Relaxed structures: AlB3N4

In AlB3N4, every Al atom was replaced by Sc, In or Sb. Each began in the structure of AlB3N4, and the atoms and the lattice relaxed within its symmetry.

ScB3N4 (Pm), relaxed in rev-vdW-DF2 (VASP):
{"group": "Pm", "cell": {"a": 4.464, "b": 2.652, "c": 5.529, "beta": 90.53}, "sites": [["B", "1a", 0.0643, 0, 0.9899], ["B", "1b", 0.5747, 0.5, 0.0872], ["B", "1b", 0.9192, 0.5, 0.4444], ["N", "1a", 0.0463, 0, 0.5024], ["N", "1a", 0.7358, 0, 0.9906], ["N", "1b", 0.237, 0.5, 0.9838], ["N", "1b", 0.5999, 0.5, 0.3676], ["Sc", "1a", 0.4877, 0, 0.6288]]}

SbB3N4 (Pm), held on the lattice of AlB3N4, relaxed in rev-vdW-DF2 (VASP):
{"group": "Pm", "cell": {"a": 4.472, "b": 2.631, "c": 5.22, "beta": 97.39}, "sites": [["B", "1a", 0.0587, 0, 0.0127], ["B", "1b", 0.5672, 0.5, 0.0801], ["B", "1b", 0.9332, 0.5, 0.4304], ["N", "1a", 0.0569, 0, 0.4754], ["N", "1a", 0.7325, 0, 0.0064], ["N", "1b", 0.2151, 0.5, 0.006], ["N", "1b", 0.6189, 0.5, 0.3581], ["Sb", "1a", 0.4824, 0, 0.6255]]}
